Relaxed structures: Ag2SiS3

In Ag2SiS3, a fraction x of the Si atoms was replaced by Ge. Every composition used one cell of 24 atoms with 4 of these sites, and the atoms and the lattice relaxed.

Ag2SiS3 (P21/c), relaxed in HSE06 (VASP):
{"group": "P2_1/c", "cell": {"a": 6.71, "b": 6.691, "c": 13.394, "beta": 118.6}, "sites": [["Ag", "4e", 0.0073, 0.6062, 0.8882], ["Ag", "4e", 0.2669, 0.0154, 0.2496], ["S", "4e", 0.0675, 0.2477, 0.3449], ["S", "4e", 0.3457, 0.6692, 0.5146], ["S", "4e", 0.3795, 0.2104, 0.645], ["Si", "4e", 0.3429, 0.153, 0.9966]]}

Ag8Si3GeS12 (P1), relaxed in PBEsol (VASP):
24
Lattice="6.506 -0.0239 0.0405 -0.024 6.5552 -0.0037 -6.1379 0.0162 11.5935" pbc="T T T"
Ge 2.208 1.035 0.019
S 2.115 5.329 0.306
Ag 5.725 2.487 1.331
S 5.244 4.883 1.792
S 1.576 1.983 1.883
Ag 3.325 3.521 2.869
Ag 0.084 0.193 2.99
S -1.821 1.646 4.03
S 1.811 5.25 4.058
Ag -2.338 5.825 4.572
S 1.314 2.135 5.547
Si -0.85 2.253 5.801
Si 1.192 4.299 5.826
S -0.972 4.417 6.079
Ag 2.664 0.744 7.083
S -1.469 1.302 7.57
S 2.152 4.916 7.6
Ag -2.966 3.068 8.726
Ag 0.215 6.33 8.66
S -4.907 1.687 9.751
S -1.254 4.566 9.835
Ag -5.385 4.067 10.3
S -1.672 1.121 11.326
Si -1.863 5.512 11.611

Ag8Si3GeS12 (P1), relaxed in HSE06 (VASP):
24
Lattice="6.7316 -0.028 -0.0043 -0.0284 6.7098 -0.0022 -6.4313 0.0224 11.8162" pbc="T T T"
Si 4.398 5.644 0.033
S 2.235 5.492 0.188
Ag 5.934 2.601 1.344
S 1.585 1.953 1.792
S 5.274 4.983 1.821
Ag 0.187 0.069 2.963
Ag 3.326 3.466 2.965
S -1.774 1.668 4.076
S 1.883 5.289 4.207
Ag -2.47 6.014 4.616
S 1.261 2.219 5.738
Si -0.901 2.331 5.86
Si 1.17 4.376 5.949
S -0.993 4.488 6.069
Ag 2.722 0.712 7.222
S -1.615 1.42 7.604
S 2.036 5.046 7.735
Ag -3.031 3.283 8.814
Ag 0.039 6.616 8.869
S -5.017 1.741 9.908
S -1.333 4.75 10.101
Ag -5.659 4.122 10.445
S -1.87 1.114 11.623
Ge -4.126 1.054 11.775

Ag4SiGeS6 (P21), relaxed in PBEsol (VASP):
{"group": "P2_1", "cell": {"a": 6.523, "b": 6.57, "c": 11.681, "beta": 92.11}, "sites": [["Ag", "2a", 0.1199, 0.1216, 0.1371], ["Ag", "2a", 0.2505, 0.534, 0.5071], ["Ag", "2a", 0.2593, 0.4689, 0.9976], ["Ag", "2a", 0.3768, 0.8834, 0.36], ["Ge", "2a", 0.0896, 0.1594, 0.7505], ["S", "2a", 0.0174, 0.8049, 0.4089], ["S", "2a", 0.0496, 0.7572, 0.0902], ["S", "2a", 0.0778, 0.8153, 0.7247], ["S", "2a", 0.4376, 0.1702, 0.7749], ["S", "2a", 0.4492, 0.2485, 0.4023], ["S", "2a", 0.4858, 0.1959, 0.0987], ["Si", "2a", 0.4109, 0.8407, 0.7493]]}

Ag4SiGeS6 (P21), relaxed in HSE06 (VASP):
{"group": "P2_1", "cell": {"a": 6.746, "b": 6.729, "c": 11.866, "beta": 91.39}, "sites": [["Ag", "2a", 0.1276, 0.8922, 0.1384], ["Ag", "2a", 0.2256, 0.4885, 0.4964], ["Ag", "2a", 0.2639, 0.5155, 0.9991], ["Ag", "2a", 0.3763, 0.1139, 0.366], ["Ge", "2a", 0.407, 0.1554, 0.7462], ["S", "2a", 0.0189, 0.2081, 0.3936], ["S", "2a", 0.0306, 0.2459, 0.0956], ["S", "2a", 0.0718, 0.1646, 0.7345], ["S", "2a", 0.4137, 0.8212, 0.7658], ["S", "2a", 0.469, 0.7585, 0.4113], ["S", "2a", 0.4788, 0.7925, 0.0995], ["Si", "2a", 0.0924, 0.8438, 0.7537]]}

Ag8SiGe3S12 (P1), relaxed in PBEsol (VASP):
24
Lattice="6.5389 -0.0228 0.0328 -0.0228 6.587 -0.0036 -6.183 0.0152 11.6859" pbc="T T T"
Ge 4.319 5.509 0.029
S 2.057 5.382 0.315
Ag 5.703 2.464 1.392
S 1.557 2.016 1.862
S 5.295 4.877 1.895
Ag 3.319 3.495 2.891
Ag 0.133 0.213 3.021
S 1.869 5.297 4.034
S -1.841 1.631 4.051
Ag -2.281 5.805 4.53
S 1.282 2.073 5.575
Si -0.885 2.242 5.831
Ge 1.216 4.335 5.886
S -1.048 4.406 6.137
Ag 2.61 0.787 7.195
S -1.517 1.281 7.591
S 2.187 4.971 7.748
Ag 0.182 6.412 8.732
Ag -2.938 3.059 8.809
S -4.947 1.717 9.819
S -1.22 4.571 9.853
Ag -5.347 4.14 10.291
S -1.723 1.2 11.403
Ge -3.985 1.071 11.689

Ag2GeS3 (P21/c), unstable to distortion according to a learned potential, relaxed in r2SCAN (VASP):
{"group": "P2_1/c", "cell": {"a": 6.684, "b": 6.716, "c": 13.421, "beta": 118.0}, "sites": [["Ag", "4e", 0.0178, 0.6191, 0.8875], ["Ag", "4e", 0.263, 0.0284, 0.2529], ["Ge", "4e", 0.3365, 0.1607, 0.9979], ["S", "4e", 0.045, 0.2425, 0.3413], ["S", "4e", 0.3447, 0.6759, 0.5231], ["S", "4e", 0.3838, 0.1957, 0.6532]]}

Ag2GeS3 (P21/c), unstable to distortion according to a learned potential, relaxed in PBEsol (VASP):
{"group": "P2_1/c", "cell": {"a": 6.563, "b": 6.603, "c": 13.27, "beta": 117.65}, "sites": [["Ag", "4e", 0.0216, 0.6273, 0.8795], ["Ag", "4e", 0.268, 0.0294, 0.2546], ["Ge", "4e", 0.3335, 0.1613, 0.9975], ["S", "4e", 0.0366, 0.2416, 0.3388], ["S", "4e", 0.3427, 0.6813, 0.5254], ["S", "4e", 0.3814, 0.1921, 0.6549]]}
